Ba6ZrSnO2 (P4/mmm)

Ba6ZrSnO2 was modelled from Sr6PbSnO2 (P4/mmm; itself made from Ca3PbO by substitution) by replacing Sr by Ba, then replacing Pb by Zr.

We optimised the atoms and lattice with plane-wave LDA in VASP, keeping the symmetry. For comparison we relaxed it with the machine-learned potential SevenNet-0.

Computing times, on virtual CPUs of a shared server
Method | k-points | One run
LDA (VASP) | 6×6×3 | 3.2 min on 2 CPUs
SCAN (VASP) | 6×6×3 | 13 min on 2 CPUs
HSE06 (VASP) | 3×3×2 | 14 min on 6 CPUs
SevenNet-0 | n/a | under 1 s on 1 CPU
One run is the wall time to compute the 10-atom cell from scratch, at fixed geometry with those k-points, plus any analysis of its bands, orbitals and charges, which differs between methods.

The density of states is a broadened average over interpolated bands, and can be 20% or more from the value at the Fermi level itself.

{"space_group": "P4/mmm (No. 123)", "abc_angstrom": [5.337, 5.337, 10.809], "angles": [90, 90, 90], "sites": [["O", "2h", 0.5, 0.5, 0.2558], ["Ba", "4i", 0, 0.5, 0.2525], ["Ba", "1c", 0.5, 0.5, 0], ["Ba", "1d", 0.5, 0.5, 0.5], ["Sn", "1b", 0, 0, 0.5], ["Zr", "1a", 0, 0, 0]]}

At 0 K, SevenNet-0 finds no imaginary vibration in a supercell of 40 atoms.

Formation energy (eV/atom): LDA gives −1.094, SevenNet-0 gives −1.055
Volume per atom (Å³): LDA gives 30.79, SevenNet-0 gives 34.68
Bulk modulus (GPa): SevenNet-0 gives 40
Density of states at E_F (states/eV per atom): LDA gives 1.15

It has no band gap in LDA, and the states at the Fermi level are mainly Zr d and Ba d.